Computed properties of HfMoO5 (Pmn21)

The starting structure is that of Ta2O5 (Pmmn), with Ta replaced by equal parts of Hf and Mo in one ordered arrangement.

How was it computed?
We optimised the atoms and lattice with plane-wave PBEsol in Quantum ESPRESSO, keeping the symmetry. We then ran the hybrid PBE0@PBE (GPAW) on the result. For comparison we relaxed it with the machine-learned potential PET-MAD-S 1.6.

Computing times, on virtual CPUs of a shared server
Method | k-points | One run
PBEsol (Quantum ESPRESSO) | 6×6×2 | 3.8 min on 8 CPUs
PBE0@PBE (GPAW) | 4×4×1 | not given
PET-MAD-S 1.6 | n/a | under 1 s on 1 CPU
One run is the wall time to compute the 14-atom cell from scratch, at fixed geometry with those k-points, plus any analysis of its bands, orbitals and charges, which differs between methods.

Where are the atoms?
The crystal is orthorhombic (Pmn21). Its primitive cell in extended XYZ format, in Å:
14
Lattice="3.8288 0 0 0 3.931 0 0 0 13.151" pbc="T T T"
O 1.914 3.826 10.886
O 0 3.919 9.251
O 0 0.105 4.311
O 1.914 0.012 2.676
O 0 1.943 1.69
O 1.914 2.072 4.608
O 1.914 1.988 8.266
O 1.914 0.076 6.393
O 0 3.855 12.968
O 0 1.859 11.183
Mo 0 3.583 11.234
Mo 1.914 0.348 4.658
Hf 1.914 0.023 8.542
Hf 0 3.908 1.966

Hf has 6 O at 1.98 to 2.35 Å; Mo has 6 O at 1.72 to 2.21 Å.

What is known of its stability?
At 0 K, PBEsol in the program VASP finds it unstable, with imaginary vibration at the zone centre (down to 101i cm⁻¹).

What does the calculation predict?
Property | Method and value
Band gap (eV) | PBEsol gives 0.79, PBE0@PBE gives 3.17
Formation energy (eV/atom) | PBEsol gives −2.575
Volume per atom (Å³) | PBEsol gives 14.14, PET-MAD-S 1.6 gives 14.30
Highest TO phonon at Γ (cm⁻¹) | PET-MAD-S 1.6 gives 960

In PBEsol the gap is nearly direct; the valence edge is mainly O p; the conduction edge is mainly Mo d and O p.